Relaxed structures: Pb3SnTe4

Biaxial strain was applied to Pb3SnTe4 in the (001) plane. Positive strain is tensile. Indices refer to the conventional cell of the ordered crystal (C2/m). On the cubic axes of the simpler crystal in which Sn and Pb aren't told apart, (001) is of the type {311}. The atoms and the rest of the lattice relaxed, so that the only stress is the imposed one.

Pb3SnTe4 (C2/m), relaxed in PBEsol (VASP):
{"group": "C2/m", "cell": {"a": 15.024, "b": 4.527, "c": 7.849, "beta": 100.08}, "sites": [["Pb", "2b", 0, 0.5, 0], ["Pb", "4i", 0.2472, 0, 0.2494], ["Sn", "2c", 0, 0, 0.5], ["Te", "4i", 0.1217, 0.5, 0.3799], ["Te", "4i", 0.1242, 0, 0.8687]]}

Pb3SnTe4 (C2/m), -1% biaxial strain in the (001) plane, relaxed in r2SCAN (VASP):
{"group": "C2/m", "cell": {"a": 15.082, "b": 4.546, "c": 8.022, "beta": 100.53}, "sites": [["Pb", "2b", 0, 0.5, 0], ["Pb", "4i", 0.2477, 0, 0.2499], ["Sn", "2c", 0, 0, 0.5], ["Te", "4i", 0.1218, 0.5, 0.3797], ["Te", "4i", 0.1242, 0, 0.8689]]}

Pb3SnTe4 (C2/m), -1% biaxial strain in the (001) plane, relaxed in PBEsol (VASP):
{"group": "C2/m", "cell": {"a": 14.876, "b": 4.482, "c": 7.916, "beta": 100.6}, "sites": [["Pb", "2b", 0, 0.5, 0], ["Pb", "4i", 0.2471, 0, 0.2493], ["Sn", "2c", 0, 0, 0.5], ["Te", "4i", 0.1217, 0.5, 0.3801], ["Te", "4i", 0.1242, 0, 0.8685]]}

Pb3SnTe4 (C2/m), -0.5% biaxial strain in the (001) plane, relaxed in r2SCAN (VASP):
{"group": "C2/m", "cell": {"a": 15.158, "b": 4.569, "c": 7.99, "beta": 100.29}, "sites": [["Pb", "2b", 0, 0.5, 0], ["Pb", "4i", 0.2478, 0, 0.2499], ["Sn", "2c", 0, 0, 0.5], ["Te", "4i", 0.1218, 0.5, 0.3796], ["Te", "4i", 0.1242, 0, 0.8691]]}

Pb3SnTe4 (C2/m), -0.5% biaxial strain in the (001) plane, relaxed in PBEsol (VASP):
{"group": "C2/m", "cell": {"a": 14.951, "b": 4.505, "c": 7.882, "beta": 100.33}, "sites": [["Pb", "2b", 0, 0.5, 0], ["Pb", "4i", 0.2472, 0, 0.2493], ["Sn", "2c", 0, 0, 0.5], ["Te", "4i", 0.1217, 0.5, 0.38], ["Te", "4i", 0.1242, 0, 0.8686]]}

Pb3SnTe4 (C2/m), +0.5% biaxial strain in the (001) plane, relaxed in r2SCAN (VASP):
{"group": "C2/m", "cell": {"a": 15.311, "b": 4.615, "c": 7.928, "beta": 99.85}, "sites": [["Pb", "2b", 0, 0.5, 0], ["Pb", "4i", 0.2479, 0, 0.2499], ["Sn", "2c", 0, 0, 0.5], ["Te", "4i", 0.1218, 0.5, 0.3793], ["Te", "4i", 0.1243, 0, 0.8693]]}

Pb3SnTe4 (C2/m), +0.5% biaxial strain in the (001) plane, relaxed in PBEsol (VASP):
{"group": "C2/m", "cell": {"a": 15.102, "b": 4.55, "c": 7.815, "beta": 99.82}, "sites": [["Pb", "2b", 0, 0.5, 0], ["Pb", "4i", 0.2473, 0, 0.2495], ["Sn", "2c", 0, 0, 0.5], ["Te", "4i", 0.1217, 0.5, 0.3798], ["Te", "4i", 0.1243, 0, 0.8689]]}

Pb3SnTe4 (C2/m), +1% biaxial strain in the (001) plane, relaxed in r2SCAN (VASP):
{"group": "C2/m", "cell": {"a": 15.387, "b": 4.638, "c": 7.897, "beta": 99.64}, "sites": [["Pb", "2b", 0, 0.5, 0], ["Pb", "4i", 0.2479, 0, 0.25], ["Sn", "2c", 0, 0, 0.5], ["Te", "4i", 0.1218, 0.5, 0.3792], ["Te", "4i", 0.1243, 0, 0.8694]]}

Pb3SnTe4 (C2/m), +1% biaxial strain in the (001) plane, relaxed in PBEsol (VASP):
{"group": "C2/m", "cell": {"a": 15.177, "b": 4.573, "c": 7.782, "beta": 99.56}, "sites": [["Pb", "2b", 0, 0.5, 0], ["Pb", "4i", 0.2473, 0, 0.2495], ["Sn", "2c", 0, 0, 0.5], ["Te", "4i", 0.1217, 0.5, 0.3797], ["Te", "4i", 0.1243, 0, 0.869]]}

Pb3SnTe4 (C2/m), +1% biaxial strain in the (001) plane, other dimensions held, relaxed in r2SCAN (VASP):
{"group": "C2/m", "cell": {"a": 15.387, "b": 4.638, "c": 7.961, "beta": 100.17}, "sites": [["Pb", "2b", 0, 0.5, 0], ["Pb", "4i", 0.2481, 0, 0.2501], ["Sn", "2c", 0, 0, 0.5], ["Te", "4i", 0.1218, 0.5, 0.3792], ["Te", "4i", 0.1243, 0, 0.8695]]}

Pb3SnTe4 (C2/m), +1% biaxial strain in the (001) plane, other dimensions held, relaxed in PBEsol (VASP):
{"group": "C2/m", "cell": {"a": 15.177, "b": 4.573, "c": 7.85, "beta": 100.17}, "sites": [["Pb", "2b", 0, 0.5, 0], ["Pb", "4i", 0.2475, 0, 0.2496], ["Sn", "2c", 0, 0, 0.5], ["Te", "4i", 0.1217, 0.5, 0.3796], ["Te", "4i", 0.1243, 0, 0.8691]]}
